Relaxed structures: PtGa2

In PtGa2, every Ga atom was replaced by Al, Cd or Sn. Each began in the structure of PtGa2, and the atoms and the lattice relaxed within its symmetry.

PtCd2 (Fm-3m), held on the lattice of PtGa2, relaxed in PBEsol (Quantum ESPRESSO):
{"group": "Fm-3m", "cell": {"a": 5.92}, "sites": [["Cd", "8c", 0.25, 0.25, 0.25], ["Pt", "4a", 0, 0, 0]]}
